Relaxed structures: ScGe2SbTe5

In ScGe2SbTe5, one Ge atom in 8 (site 2 of 2) was replaced by Al, Ga or In. All runs used one cell of 36 atoms, in which the atoms and the lattice relaxed.

Al substituting for Ge (site 2 of 2) in ScGe2SbTe5 (P3m1), 1 in 8, spin-polarized, relaxed in rVV10:
{"group": "P3m1", "cell": {"a": 8.55, "c": 17.272}, "sites": [["Al", "1a", 0, 0, 0.0999], ["Ge", "1b", "1/3", "2/3", 0.8995], ["Ge", "3d", 0.334, 0.167, 0.899], ["Ge", "3d", 0.5001, 0.0002, 0.1066], ["Sb", "1c", "2/3", "1/3", 0.3209], ["Sb", "3d", 0.1666, 0.3332, 0.3281], ["Sc", "1c", "2/3", "1/3", 0.6817], ["Sc", "3d", 0.1666, 0.3332, 0.6808], ["Te", "1a", 0, 0, 0.4267], ["Te", "1a", 0, 0, 0.7825], ["Te", "1b", "1/3", "2/3", 0.1981], ["Te", "1b", "1/3", "2/3", 0.59], ["Te", "1c", "2/3", "1/3", 0.9913], ["Te", "3d", 0.0015, 0.5007, 0.7839], ["Te", "3d", 0.1637, 0.3274, 0.9932], ["Te", "3d", 0.3262, 0.1631, 0.1955], ["Te", "3d", 0.3342, 0.1671, 0.591], ["Te", "3d", 0.5018, 0.0037, 0.425]]}

Ga substituting for Ge (site 2 of 2) in ScGe2SbTe5 (P3m1), 1 in 8, relaxed in rVV10:
{"group": "P3m1", "cell": {"a": 8.556, "c": 17.335}, "sites": [["Ga", "1a", 0, 0, 0.0985], ["Ge", "1b", "1/3", "2/3", 0.8969], ["Ge", "3d", 0.3335, 0.1667, 0.8992], ["Ge", "3d", 0.5012, 0.0024, 0.1096], ["Sb", "1c", "2/3", "1/3", 0.3193], ["Sb", "3d", 0.1674, 0.3348, 0.3313], ["Sc", "1c", "2/3", "1/3", 0.6798], ["Sc", "3d", 0.1669, 0.3337, 0.6803], ["Te", "1a", 0, 0, 0.4288], ["Te", "1a", 0, 0, 0.7806], ["Te", "1b", "1/3", "2/3", 0.1987], ["Te", "1b", "1/3", "2/3", 0.5899], ["Te", "1c", "2/3", "1/3", 0.991], ["Te", "3d", 0.1683, 0.3366, 0.9895], ["Te", "3d", 0.333, 0.1665, 0.5897], ["Te", "3d", 0.3343, 0.1672, 0.1992], ["Te", "3d", 0.5006, 0.0012, 0.78], ["Te", "3d", 0.5016, 0.0032, 0.4266]]}

In substituting for Ge (site 2 of 2) in ScGe2SbTe5 (P3m1), 1 in 8, relaxed in rVV10:
{"group": "P3m1", "cell": {"a": 8.584, "c": 17.355}, "sites": [["Ge", "1b", "1/3", "2/3", 0.8927], ["Ge", "3d", 0.3356, 0.1678, 0.8984], ["Ge", "3d", 0.5009, 0.0018, 0.1094], ["In", "1a", 0, 0, 0.0974], ["Sb", "1c", "2/3", "1/3", 0.3227], ["Sb", "3d", 0.1678, 0.3357, 0.3318], ["Sc", "1c", "2/3", "1/3", 0.6789], ["Sc", "3d", 0.1662, 0.3324, 0.6803], ["Te", "1a", 0, 0, 0.4282], ["Te", "1a", 0, 0, 0.7809], ["Te", "1b", "1/3", "2/3", 0.1985], ["Te", "1b", "1/3", "2/3", 0.591], ["Te", "1c", "2/3", "1/3", 0.9909], ["Te", "3d", 0.1703, 0.3406, 0.9874], ["Te", "3d", 0.3326, 0.1663, 0.5897], ["Te", "3d", 0.3407, 0.1704, 0.2013], ["Te", "3d", 0.5007, 0.0014, 0.4278], ["Te", "3d", 0.5011, 0.0022, 0.7801]]}
